Crystal record: LiGaMn2O6 (R3)

The starting structure is a calculated one from the Alexandria database (agm004950390).

r2SCAN: meta-GGA DFT (our DFT code), gave the structure
PBEsol: plane-wave DFT (our DFT code), relaxed for itself
SevenNet-l3i5: machine-learned potential, relaxed for itself
HISS: hybrid DFT (our DFT code), relaxed for itself

Computing times, on virtual CPUs of a shared AMD EPYC server
Method | k-points | One run
r2SCAN (our DFT code) | 6×6×6 | 92 s on 1 CPU
r2SCAN (VASP) | 6×6×6 | not given
PBEsol (our DFT code) | 6×6×6 | 54 s on 1 CPU
LAK (VASP) | 6×6×6 | not given
HISS (our DFT code) | 3×3×3 | 66 s on 1 CPU
HSE06 (VASP) | 4×4×4 | not given
SevenNet-l3i5 | n/a | under 1 s on 1 CPU
PBEsol+DMFT (w2dynamics) | 8×8×8 | not given
One run is the wall time to compute the 10-atom cell from scratch, at fixed geometry with those k-points, plus any analysis of its bands, orbitals and charges, which differs between methods. Semilocal runs correct the energies, forces and stresses of HISS (our DFT code) for a coarse k-mesh, and a single run's time leaves them out. DMFT's k-points and times are for primitive cells, which can have fewer atoms, and one run covers its bands and all the iterations of its loop.

r2SCAN often misses the gap of magnetic compounds like this one. The formation energy's elemental references include antiferromagnetic fcc Mn. HISS is a doubly range-separated hybrid on PBE, with exact exchange only at middle range. Bulk LiGaMn2O6 was computed with parallel spins. At its relaxed geometry under PBEsol, the lower of two antiparallel starts ends within 15 meV per magnetic atom, so the true order is left open.

Trigonal, R3 (No. 146, hexagonal axes), with a = 4.892 Å, c = 13.151 Å
Li 3a (0, 0, 0.9990)
O 9b (0.3223, 0.0218, 0.1150), 9b (0.2999, 0.3512, 0.2786)
Mn 3a (0, 0, 0.2099), 3a (0, 0, 0.7091)
Ga 3a (0, 0, 0.5033)

Li has 6 O at 1.97 to 2.16 Å; Mn has 6 O at 1.84 to 1.97 Å; Ga has 6 O at 1.91 to 2.05 Å.

At 0 K, PBEsol finds no imaginary vibration at the zone centre.

Method | Formation energy (eV/atom) | Bulk modulus (GPa) | Shear modulus (GPa)
r2SCAN | −2.053 | n/a | n/a
PBEsol | −1.832 | 192 | 112
SevenNet-l3i5 | n/a | 139 | 74
HISS | n/a | 222 | 138